Computed properties of YGa5AlN7 (R3m)

YGa5AlN7 was derived from YSc5AlN7 (R3m; itself made from ScN by substitution) by replacing Sc by Ga.

How was it computed?
We optimised the atoms and lattice with plane-wave r2SCAN in VASP, keeping the symmetry. We then ran the hybrid HSE06 (VASP) on the result. For comparison we relaxed it with PBEsol (VASP).

Computing times, on virtual CPUs of a shared Intel Xeon server
Method | k-points | One run
r2SCAN (VASP) | 9×9×9 | 3.6 min on 12 CPUs
PBEsol (VASP) | 9×9×9 | 3.4 min on 6 CPUs
SCAN (VASP) | 9×9×9 | 8.3 min on 8 CPUs
OFR2 (VASP) | 9×9×9 | 2.6 min on 8 CPUs
HSE06 (VASP) | 5×5×5 | 2.6 h on 16 CPUs
One run is the wall time to compute the 14-atom cell from scratch, at fixed geometry with those k-points, plus any analysis of its bands, orbitals and charges, which differs between methods.

Where are the atoms?
data_YGa5AlN7
_symmetry_space_group_name_H-M 'R3m'
_symmetry_Int_Tables_number 160
_cell_length_a 3.052
_cell_length_b 3.052
_cell_length_c 51.949
_cell_angle_alpha 90
_cell_angle_beta 90
_cell_angle_gamma 120
loop_
_atom_site_label
_atom_site_fract_x
_atom_site_fract_y
_atom_site_fract_z
N1 0 0 0.3564
N2 0 0 0.0698
N3 0 0 0.7831
N4 0 0 0.4958
N5 0 0 0.2195
N6 0 0 0.9326
N7 0 0 0.6428
Al1 0 0 0.2877
Ga1 0 0 0.9998
Ga2 0 0 0.7131
Ga3 0 0 0.4264
Ga4 0 0 0.1399
Ga5 0 0 0.5754
Y1 0 0 0.8577

What does the calculation predict?
Property | r2SCAN | HSE06 | PBEsol
Band gap (eV) | 1.08 | 1.76 | 0.63
Formation energy (eV/atom) | −0.539 | n/a | −0.504
Volume per atom (Å³) | 9.98 | n/a | 9.95
Harmonic-mean electron mass (m_e) | 0.405 | n/a | 0.334
Harmonic-mean hole mass (m_e) | 1.11 | n/a | 1.12

In r2SCAN the gap is indirect; the valence edge is mainly N p; the conduction edge is mainly Y d and Ga s. The machine-learned potential SevenNet-l3i5 disagrees on the formation energy, giving −0.348 eV/atom.

What is known of its stability?
At 0 K, the machine-learned potential SevenNet-l3i5 finds it unstable, with imaginary vibration at the zone centre (down to 44i cm⁻¹).